Tetragonal Cs2AuCdF from first principles

Cs2AuCdF was built from Cs2AuCdCl (P4/nmm) by replacing Cl by F.

We optimised the atoms and lattice with plane-wave r2SCAN, keeping the symmetry. For comparison we relaxed it with the hybrid HSE06 and PBEsol.

Computing times, on virtual CPUs of a shared AMD EPYC server
Method | k-points | One run
r2SCAN | 6×6×2 | 63 s on 1 CPU
PBEsol | 6×6×2 | 34 s on 1 CPU
r2SCAN+D3(BJ)-ATM+SOC | 6×6×2 | 75 s on 2 CPUs
HSE06 | 6×6×2 | 67 s on 4 CPUs
HISS | 6×6×2 | 71 s on 4 CPUs
One run is the wall time to compute the 10-atom cell from scratch, at fixed geometry with those k-points, plus any analysis of its bands, orbitals and charges, which differs between methods.

HSE06 tends to make a metal's bands too wide and its moments too large, so a GGA is often nearer to measurement. The density of states is a broadened average over interpolated bands, and can be 20% or more from the value at the Fermi level itself.

Formation energy (eV/atom): r2SCAN gives −1.265, HSE06 gives −1.154, PBEsol gives −1.135
Volume per atom (Å³): r2SCAN gives 32.04, HSE06 gives 33.34, PBEsol gives 30.63
Bulk modulus (GPa): PBEsol gives 17
Density of states at E_F (states/eV per atom): r2SCAN gives 0.15, HSE06 gives 0.12, PBEsol gives 0.18
Highest phonon at Γ (cm⁻¹): r2SCAN gives 200, HSE06 gives 191, PBEsol gives 195

It has no band gap in r2SCAN, and the states at the Fermi level are mainly Cs s and Cd p. It has none in HSE06 or HISS either.

At 0 K, r2SCAN finds a vibration that is very soft or unstable.

The crystal is tetragonal (P4/nmm). Its primitive cell in JSON:
{"lattice_angstrom": [[4.5915, 0.0, 0.0], [0.0, 4.5915, 0.0], [0.0, 0.0, 15.1986]], "species": ["F", "F", "Cd", "Cd", "Cs", "Cs", "Cs", "Cs", "Au", "Au"], "fractional": [[0.5, 0.0, 0.4117], [0.0, 0.5, 0.5883], [0.0, 0.0, 0.0], [0.5, 0.5, 0.0], [0.5, 0.0, 0.2152], [0.0, 0.5, 0.7848], [0.5, 0.0, 0.5976], [0.0, 0.5, 0.4024], [0.5, 0.0, 0.8856], [0.0, 0.5, 0.1144]]}